Relaxed structures: TiTaO4

In TiTaO4, a fraction x of the Ti atoms was replaced by V. Every composition used one cell of 12 atoms with 2 of these sites, and the atoms and the lattice relaxed.

TiTaO4 (I41md), spin-polarized, relaxed in BEEF-vdW (VASP):
{"group": "I4_1md", "cell": {"a": 6.75, "c": 6.117}, "sites": [["O", "8b", 0, 0.1987, 0.4931], ["O", "8b", 0, 0.2004, 0.0058], ["Ta", "4a", 0, 0, 0.2392], ["Ti", "4a", 0, 0, 0.7491]]}

TiTaO4 (I41md), spin-polarized, relaxed in HSE06 (our DFT code):
{"group": "I4_1md", "cell": {"a": 6.642, "c": 6.17}, "sites": [["O", "8b", 0, 0.1977, 0.4873], ["O", "8b", 0, 0.2013, 0.0121], ["Ta", "4a", 0, 0, 0.2381], ["Ti", "4a", 0, 0, 0.7494]]}

TiVTa2O8 (Imm2), spin-polarized, relaxed in r2SCAN (our DFT code):
{"group": "Imm2", "cell": {"a": 6.652, "b": 6.655, "c": 6.055}, "sites": [["O", "4c", 0.2001, 0, 0.5105], ["O", "4c", 0.2026, 0, 0.9919], ["O", "4d", 0, 0.3032, 0.753], ["O", "4d", 0, 0.305, 0.25], ["Ta", "2a", 0, 0, 0.7601], ["Ta", "2b", 0, 0.5, 0.0102], ["Ti", "2b", 0, 0.5, 0.4956], ["V", "2a", 0, 0, 0.2508]]}

TiVTa2O8 (Imm2), spin-polarized, relaxed in PBEsol (our DFT code):
{"group": "Imm2", "cell": {"a": 6.645, "b": 6.654, "c": 5.976}, "sites": [["O", "4c", 0.1982, 0.5, 0.7479], ["O", "4c", 0.1992, 0.5, 0.2497], ["O", "4d", 0, 0.1992, 0.4945], ["O", "4d", 0, 0.2026, 0.0026], ["Ta", "2a", 0, 0, 0.2392], ["Ta", "2b", 0, 0.5, 0.4903], ["Ti", "2b", 0, 0.5, 0.0033], ["V", "2a", 0, 0, 0.7505]]}

TiVTa2O8 (Imm2), spin-polarized, relaxed in BEEF-vdW (VASP):
{"group": "Imm2", "cell": {"a": 6.726, "b": 6.726, "c": 6.106}, "sites": [["O", "4c", 0.1995, 0, 0.5094], ["O", "4c", 0.2019, 0, 0.9924], ["O", "4d", 0, 0.3029, 0.7537], ["O", "4d", 0, 0.3034, 0.248], ["Ta", "2a", 0, 0, 0.7605], ["Ta", "2b", 0, 0.5, 0.0113], ["Ti", "2b", 0, 0.5, 0.4979], ["V", "2a", 0, 0, 0.251]]}

TiVTa2O8 (Imm2), spin-polarized, relaxed in r2SCAN+rVV10 (our DFT code):
{"group": "Imm2", "cell": {"a": 6.636, "b": 6.636, "c": 6.044}, "sites": [["O", "4c", 0.2, 0, 0.5099], ["O", "4c", 0.2028, 0, 0.9925], ["O", "4d", 0, 0.303, 0.7528], ["O", "4d", 0, 0.3042, 0.25], ["Ta", "2a", 0, 0, 0.7602], ["Ta", "2b", 0, 0.5, 0.0103], ["Ti", "2b", 0, 0.5, 0.496], ["V", "2a", 0, 0, 0.2507]]}

TiVTa2O8 (Imm2), spin-polarized, relaxed in HSE06 (our DFT code):
{"group": "Imm2", "cell": {"a": 6.633, "b": 6.687, "c": 6.082}, "sites": [["O", "4c", 0.2019, 0, 0.5182], ["O", "4c", 0.205, 0, 0.9891], ["O", "4d", 0, 0.3044, 0.7548], ["O", "4d", 0, 0.3129, 0.2538], ["Ta", "2a", 0, 0, 0.7623], ["Ta", "2b", 0, 0.5, 0.0006], ["Ti", "2b", 0, 0.5, 0.4809], ["V", "2a", 0, 0, 0.2521]]}

VTaO4 (I41md), spin-polarized, relaxed in HSE06 (our DFT code):
{"group": "I4_1md", "cell": {"a": 6.602, "c": 6.079}, "sites": [["O", "8b", 0, 0.1974, 0.4931], ["O", "8b", 0, 0.2001, 0.0066], ["Ta", "4a", 0, 0, 0.2376], ["V", "4a", 0, 0, 0.7494]]}
